Ti5Ga (Cmmm)

Ti5Ga was modelled from Mn5Ga (Cmmm) by replacing Mn by Ti.

How was it computed?
The geometry is from PBEsol (our DFT code, 420 eV cutoff) under symmetry constraints. Single-point runs followed with r2SCAN (VASP). Values from the machine-learned potential MACE-MPA-0 follow a separate relaxation.

Computing times, on virtual CPUs of a shared AMD EPYC server
Method | k-points | One run
PBEsol (our DFT code) | 10×10×10 | 41 s on 1 CPU
r2SCAN (VASP) | 10×10×10 | not given
MACE-MPA-0 | n/a | under 1 s on 1 CPU
PBEsol+DMFT (w2dynamics) | 8×10×10 | not given
One run is the wall time to compute the 6-atom cell from scratch, at fixed geometry with those k-points, plus any analysis of its bands, orbitals and charges, which differs between methods. DMFT's k-points and times are for primitive cells, which can have fewer atoms, and one run covers its bands and all the iterations of its loop.

The cell's proportions changed by 28% as it relaxed. The density of states is a broadened average over interpolated bands, and can be 20% or more from the value at the Fermi level itself.

Where are the atoms?
data_Ti5Ga
_symmetry_space_group_name_H-M 'Cmmm'
_symmetry_Int_Tables_number 65
_cell_length_a 3.982
_cell_length_b 12.186
_cell_length_c 3.966
_cell_angle_alpha 90
_cell_angle_beta 90
_cell_angle_gamma 90
loop_
_atom_site_label
_atom_site_fract_x
_atom_site_fract_y
_atom_site_fract_z
Ti1 0 0 0
Ti2 0 0.3349 0
Ti3 0 0.1647 0.5
Ga1 0 0.5 0.5

What does the calculation predict?
Property | PBEsol | MACE-MPA-0 | r2SCAN
Formation energy (eV/atom) | −0.218 | −0.199 | n/a
Volume per atom (Å³) | 16.04 | 16.69 | n/a
Bulk modulus (GPa) | 122 | 113 | n/a
Density of states at E_F (states/eV per atom) | 1.25 | n/a | 1.14
Shear modulus (GPa) | 47 | 32 | n/a
Debye temperature from elasticity (K) | 395 | 326 | n/a
Highest phonon at Γ (cm⁻¹) | 259 | 198 | n/a

It has no band gap in PBEsol, and the states at the Fermi level are mainly Ti d. The hybrid HISS in our DFT code has no result, as its electronic state failed the program's own checks. The hybrid HSE06 in our DFT code has no result, as its electronic state failed the program's own checks. Dynamical mean-field theory (PBEsol+DMFT in w2dynamics; U = 3.7 eV and J = 0.57 eV on Ti d) describes the paramagnet at 600 K. Such results depend on U and J. The paramagnet is a Fermi liquid. It has a mass enhancement of 1.2 and no large unscreened d moment.

What is known of its stability?
At 0 K, PBEsol finds no imaginary vibration at the zone centre.